Relaxed structures: CaTiO3

In CaTiO3, one Ca atom in 8 was replaced by Sc, Sr or In. All runs used one cell of 40 atoms, in which the atoms and the lattice relaxed.

Sc substituting for Ca in CaTiO3 (Pnma), 1 in 8, spin-polarized, relaxed in r2SCAN:
40
Lattice="-5.4585 0 -5.3214 5.4592 0 -5.322 0.0003 -7.6019 -5.3217" pbc="T T T"
O -1.042 -7.162 -14.294
Sc 0.361 -5.701 -13.423
Ti -2.712 -7.584 -13.281
O -0.095 -5.701 -11.319
Ti 0.001 -3.79 -10.67
Ca -2.458 -5.701 -10.604
Ca 2.972 -5.701 -10.583
O 0.09 -1.891 -10.222
O 1.588 -7.291 -9.548
O -3.916 -7.192 -9.485
O -3.916 -4.211 -9.485
O 1.588 -4.111 -9.548
O -1.151 -7.228 -9.107
O -1.151 -4.175 -9.107
O 4.416 -4.24 -8.973
O -2.593 -1.905 -8.423
O 2.866 -1.896 -8.423
Ca 0.271 -5.701 -8.032
Ti -2.721 -3.791 -7.986
Ti 2.746 -3.818 -7.96
Ca -0.237 -1.913 -7.931
O 2.582 -5.701 -7.554
O -2.987 -5.701 -7.531
O -4.327 -3.46 -6.897
O 1.149 -3.491 -6.85
O 1.132 -0.341 -6.897
O -1.606 -3.524 -6.401
O 3.846 -3.462 -6.406
O -1.613 -0.339 -6.405
O 3.853 -0.277 -6.401
O -0.127 -5.701 -5.762
Ca -2.993 -1.918 -5.385
Ca 2.466 -1.883 -5.386
Ti -0.001 -7.583 -5.326
Ti -0.001 -3.819 -5.326
Ti 0.001 -0.011 -5.348
O 0.09 -1.91 -4.9
Ti -2.721 -0.01 -2.664
Ca -0.238 -1.888 -2.609
O 1.149 -0.31 -1.529

Sc substituting for Ca in CaTiO3 (Pnma), 1 in 8, spin-polarized, relaxed in PBEsol:
40
Lattice="-5.4445 0 -5.2983 5.4418 0 -5.2955 -0.0014 -7.5663 -5.2969" pbc="T T T"
O -1.042 -7.121 -14.228
Sc 0.359 -5.675 -13.372
Ti -2.711 -7.552 -13.221
O -0.1 -5.675 -11.274
Ca -2.449 -5.675 -10.553
Ti -0.004 -3.776 -10.619
Ca 2.967 -5.675 -10.528
O 0.091 -1.882 -10.165
O 1.583 -7.252 -9.503
O 1.583 -4.098 -9.503
O -3.909 -7.146 -9.442
O -3.909 -4.204 -9.442
O -1.148 -7.186 -9.066
O -1.148 -4.163 -9.066
O 4.402 -4.228 -8.93
O -2.584 -1.895 -8.395
O 2.859 -1.888 -8.393
Ca 0.273 -5.675 -7.996
Ti -2.718 -3.775 -7.947
Ti 2.733 -3.798 -7.923
Ca -0.248 -1.905 -7.887
O -2.981 -5.675 -7.488
O 2.57 -5.675 -7.51
O -4.315 -3.434 -6.867
O 1.128 -0.349 -6.866
O 1.144 -3.467 -6.819
O -1.603 -3.5 -6.371
O 3.835 -3.436 -6.375
O -1.608 -0.347 -6.377
O 3.84 -0.283 -6.37
O -0.133 -5.675 -5.743
Ca -2.993 -1.911 -5.365
Ca 2.45 -1.872 -5.363
Ti -0.004 -7.549 -5.297
Ti -0.004 -3.8 -5.297
Ti -0.003 -0.008 -5.322
O 0.092 -1.901 -4.868
Ti -2.717 -0.008 -2.65
Ca -0.247 -1.878 -2.59
O 1.146 -0.316 -1.522

Sc substituting for Ca in CaTiO3 (Pnma), 1 in 8, spin-polarized, relaxed in HSE06:
40
Lattice="-5.4425 0 -5.3137 5.4428 0 -5.314 0.0001 -7.5874 -5.3138" pbc="T T T"
O -1.045 -7.155 -14.279
Sc 0.355 -5.691 -13.403
Ti -2.708 -7.568 -13.265
O -0.087 -5.691 -11.291
Ti -0.005 -3.781 -10.659
Ca -2.464 -5.691 -10.591
Ca 2.949 -5.691 -10.571
O 0.086 -1.886 -10.219
O 1.58 -7.288 -9.524
O -3.913 -7.188 -9.462
O -3.913 -4.193 -9.462
O 1.58 -4.093 -9.524
O -1.154 -7.222 -9.101
O -1.154 -4.159 -9.101
O 4.397 -4.226 -8.966
O -2.588 -1.901 -8.397
O 2.855 -1.893 -8.397
Ca 0.259 -5.691 -8.017
Ti -2.713 -3.784 -7.972
Ti 2.734 -3.813 -7.951
Ca -0.225 -1.911 -7.924
O 2.576 -5.691 -7.553
O -2.98 -5.691 -7.533
O -4.309 -3.461 -6.88
O 1.133 -0.333 -6.88
O 1.152 -3.494 -6.833
O -1.595 -3.528 -6.399
O 3.842 -3.465 -6.401
O -1.601 -0.329 -6.401
O 3.848 -0.266 -6.4
O -0.119 -5.691 -5.74
Ca -2.973 -1.915 -5.375
Ca 2.47 -1.879 -5.375
Ti -0.001 -7.568 -5.317
Ti -0.001 -3.813 -5.317
Ti -0.005 -0.013 -5.345
O 0.086 -1.908 -4.905
Ti -2.713 -0.01 -2.659
Ca -0.225 -1.883 -2.61
O 1.152 -0.3 -1.519

Sr substituting for Ca in CaTiO3 (Pnma), 1 in 8, relaxed in r2SCAN:
40
Lattice="-5.4548 0 -5.39 5.4599 0 -5.3952 0.0026 -7.6511 -5.3926" pbc="T T T"
O -1.178 -7.423 -14.683
Sr 0.142 -5.738 -13.49
O -0.09 -5.738 -11.075
Ca -2.519 -5.738 -10.739
Ca 2.935 -5.738 -10.747
Ti -0.014 -3.814 -10.748
O 0.136 -1.916 -10.378
O -3.855 -7.367 -9.662
O -3.855 -4.11 -9.662
O 1.592 -7.346 -9.646
O 1.592 -4.131 -9.646
O 4.277 -4.054 -9.293
O -1.132 -7.391 -9.22
O -1.132 -4.085 -9.22
O -2.635 -1.912 -8.491
O 2.823 -1.913 -8.493
Ca 0.189 -5.738 -8.138
Ti -2.746 -3.814 -8.081
Ti 2.686 -3.81 -8.092
Ti 2.711 -0.011 -8.084
Ca -0.231 -1.903 -8.039
O -2.748 -5.738 -7.691
O 2.674 -5.738 -7.701
O 1.164 -3.521 -6.971
O -4.274 -3.527 -6.941
O 1.183 -0.298 -6.944
O -1.546 -3.491 -6.551
O 3.911 -0.335 -6.554
O 3.915 -3.537 -6.548
O -1.543 -0.289 -6.546
O -0.096 -5.738 -5.79
Ti -0.021 -3.814 -5.39
Ca -2.936 -1.911 -5.429
Ca 2.522 -1.914 -5.432
Ti -0.017 -0.011 -5.356
Ti 5.436 -0.011 -5.393
O 0.134 -1.909 -4.985
Ti 2.683 -0.016 -2.7
Ca -0.234 -1.922 -2.647
O 1.162 -0.304 -1.579

Sr substituting for Ca in CaTiO3 (Pnma), 1 in 8, relaxed in PBEsol:
40
Lattice="-5.4401 0 -5.3637 5.4445 0 -5.3681 0.0022 -7.6177 -5.3659" pbc="T T T"
O -1.177 -7.378 -14.604
Sr 0.159 -5.713 -13.429
O -0.103 -5.713 -11.034
Ca -2.495 -5.713 -10.68
Ca 2.943 -5.713 -10.689
Ti -0.003 -3.797 -10.702
O 0.137 -1.907 -10.312
O -3.846 -7.324 -9.62
O 1.586 -7.3 -9.603
O -3.846 -4.103 -9.62
O 1.586 -4.127 -9.603
O -1.132 -7.346 -9.168
O -1.132 -4.08 -9.168
O 4.263 -4.049 -9.241
O -2.626 -1.904 -8.461
O 2.816 -1.905 -8.463
Ca 0.208 -5.713 -8.106
Ti -2.725 -3.799 -8.041
Ti 2.688 -3.795 -8.05
Ca -0.239 -1.895 -7.998
Ti 2.717 -0.01 -8.044
O -2.754 -5.713 -7.639
O 2.658 -5.713 -7.646
O -4.276 -3.503 -6.909
O 1.15 -3.494 -6.94
O 1.166 -0.306 -6.911
O -1.553 -3.466 -6.514
O 3.893 -3.51 -6.512
O -1.55 -0.299 -6.51
O 3.889 -0.343 -6.517
O -0.104 -5.713 -5.775
Ti -0.01 -3.8 -5.366
Ca -2.937 -1.902 -5.406
Ca 2.505 -1.907 -5.409
Ti 5.432 -0.009 -5.368
Ti -0.005 -0.012 -5.336
O 0.135 -1.901 -4.946
Ti 2.686 -0.014 -2.684
Ca -0.241 -1.914 -2.632
O 1.148 -0.314 -1.574

Sr substituting for Ca in CaTiO3 (Pnma), 1 in 8, relaxed in HSE06:
40
Lattice="-5.4435 0 -5.3823 5.4501 0 -5.389 0.0033 -7.6334 -5.3857" pbc="T T T"
O -1.17 -7.416 -14.666
Sr 0.13 -5.725 -13.47
O -0.076 -5.725 -11.05
Ca -2.536 -5.725 -10.737
Ca 2.906 -5.725 -10.743
Ti -0.028 -3.804 -10.737
O 0.14 -1.912 -10.378
O -3.845 -7.359 -9.635
O 1.59 -7.343 -9.623
O -3.845 -4.091 -9.635
O 1.59 -4.107 -9.623
O 4.273 -4.034 -9.284
O -1.128 -7.386 -9.214
O -1.128 -4.064 -9.214
O -2.625 -1.908 -8.464
O 2.822 -1.909 -8.467
Ca 0.165 -5.725 -8.119
Ti -2.754 -3.807 -8.082
Ti 2.671 -3.802 -8.091
Ti 2.693 -0.01 -8.086
Ca -0.224 -1.899 -8.031
O -2.731 -5.725 -7.694
O 2.68 -5.725 -7.706
O 1.178 -3.524 -6.953
O -4.25 -3.531 -6.926
O 1.197 -0.286 -6.929
O -1.527 -3.494 -6.543
O 3.922 -3.538 -6.541
O -1.525 -0.278 -6.537
O 3.919 -0.322 -6.547
O -0.085 -5.725 -5.764
Ti -0.039 -3.803 -5.387
Ca -2.927 -1.908 -5.422
Ca 2.52 -1.909 -5.426
Ti -0.031 -0.013 -5.351
Ti 5.408 -0.014 -5.39
O 0.137 -1.905 -4.992
Ti 2.668 -0.014 -2.705
Ca -0.227 -1.917 -2.646
O 1.175 -0.293 -1.568

In substituting for Ca in CaTiO3 (Pnma), 1 in 8, relaxed in r2SCAN:
40
Lattice="-5.446 0 -5.3382 5.4557 0 -5.348 0.0048 -7.6309 -5.3431" pbc="T T T"
O -1.024 -7.203 -14.362
In 0.258 -5.723 -13.401
Ti -2.711 -7.611 -13.332
O -0.081 -5.723 -11.28
Ca 2.957 -5.723 -10.668
Ti -0.006 -3.777 -10.676
Ca -2.452 -5.723 -10.615
O 0.08 -1.901 -10.267
O -3.846 -7.336 -9.588
O 1.61 -7.32 -9.581
O -3.846 -4.11 -9.588
O 1.61 -4.126 -9.581
O -1.126 -7.272 -9.131
O -1.126 -4.174 -9.131
O 4.422 -4.244 -9.024
O -2.57 -1.895 -8.444
O 2.88 -1.921 -8.449
Ca 0.276 -5.723 -8.075
Ti -2.743 -3.778 -8.018
Ti 2.735 -3.836 -7.994
Ca -0.236 -1.909 -7.961
Ti 2.707 -0.037 -8.023
O -3.02 -5.723 -7.619
O 2.594 -5.723 -7.572
O 1.145 -3.498 -6.904
O -4.296 -3.441 -6.899
O 1.155 -0.375 -6.904
O -1.597 -3.554 -6.43
O 3.857 -3.49 -6.439
O -1.594 -0.326 -6.434
O 3.854 -0.261 -6.435
O -0.088 -5.723 -5.784
Ti 0.02 -7.609 -5.372
Ti 0.02 -3.837 -5.372
Ca -2.972 -1.916 -5.394
Ca 2.479 -1.899 -5.399
Ti -0.011 -0.039 -5.333
O 0.075 -1.915 -4.924
Ca -0.241 -1.907 -2.618
O 1.14 -0.317 -1.561

In substituting for Ca in CaTiO3 (Pnma), 1 in 8, relaxed in PBEsol:
40
Lattice="-5.4319 0 -5.3161 5.4377 0 -5.322 0.0029 -7.5999 -5.3191" pbc="T T T"
O -1.028 -7.174 -14.301
Ti -2.71 -7.581 -13.275
In 0.258 -5.7 -13.345
O -0.086 -5.7 -11.227
Ca -2.441 -5.7 -10.569
Ca 2.951 -5.7 -10.615
Ti -0.01 -3.761 -10.628
O 0.081 -1.892 -10.213
O -3.834 -7.3 -9.55
O 1.604 -7.284 -9.538
O -3.834 -4.1 -9.55
O 1.604 -4.115 -9.538
O -1.123 -7.238 -9.086
O -1.123 -4.161 -9.086
O 4.404 -4.226 -8.985
O -2.563 -1.887 -8.416
O 2.872 -1.913 -8.419
Ca 0.278 -5.7 -8.043
Ti -2.739 -3.764 -7.984
Ti 2.722 -3.819 -7.959
Ti 2.696 -0.036 -7.987
Ca -0.247 -1.9 -7.923
O -3.004 -5.7 -7.575
O 2.582 -5.7 -7.531
O 1.138 -3.477 -6.875
O -4.286 -3.418 -6.868
O 1.148 -0.382 -6.871
O -1.596 -3.53 -6.399
O 3.843 -3.47 -6.407
O -1.592 -0.33 -6.404
O 3.839 -0.27 -6.402
O -0.096 -5.7 -5.768
Ti 0.015 -7.58 -5.35
Ti 0.015 -3.82 -5.35
Ca -2.974 -1.907 -5.373
Ca 2.461 -1.893 -5.376
Ti -0.013 -0.039 -5.309
O 0.078 -1.908 -4.894
Ca -0.25 -1.9 -2.604
O 1.135 -0.323 -1.556

In substituting for Ca in CaTiO3 (Pnma), 1 in 8, relaxed in HSE06:
40
Lattice="-5.423 0 -5.3289 5.4391 0 -5.3452 0.008 -7.6224 -5.3371" pbc="T T T"
O -1.01 -7.199 -14.349
In 0.231 -5.717 -13.361
Ti -2.694 -7.601 -13.307
O -0.078 -5.717 -11.252
Ca 2.939 -5.717 -10.668
Ti 0.004 -3.768 -10.662
Ca -2.45 -5.717 -10.596
O 0.073 -1.9 -10.272
O -3.822 -7.364 -9.581
O 1.604 -7.321 -9.566
O -3.822 -4.07 -9.581
O 1.604 -4.112 -9.566
O -1.122 -7.273 -9.126
O -1.122 -4.161 -9.126
O 4.413 -4.235 -9.02
O -2.559 -1.892 -8.417
O 2.872 -1.919 -8.425
Ca 0.268 -5.717 -8.06
Ti -2.73 -3.77 -8.011
Ti 2.729 -3.833 -7.979
Ca -0.216 -1.905 -7.958
Ti 2.701 -0.041 -8.019
O -3.033 -5.717 -7.638
O 2.594 -5.717 -7.575
O 1.15 -3.504 -6.895
O -4.271 -3.445 -6.881
O 1.16 -0.366 -6.889
O -1.581 -3.575 -6.43
O 3.851 -3.496 -6.443
O -1.58 -0.315 -6.435
O 3.85 -0.237 -6.438
O -0.065 -5.717 -5.76
Ti 0.03 -7.598 -5.364
Ti 0.03 -3.835 -5.364
Ca -2.939 -1.918 -5.383
Ca 2.492 -1.894 -5.391
Ti -0.004 -0.043 -5.325
O 0.065 -1.911 -4.935
Ca -0.224 -1.907 -2.621
O 1.142 -0.307 -1.558
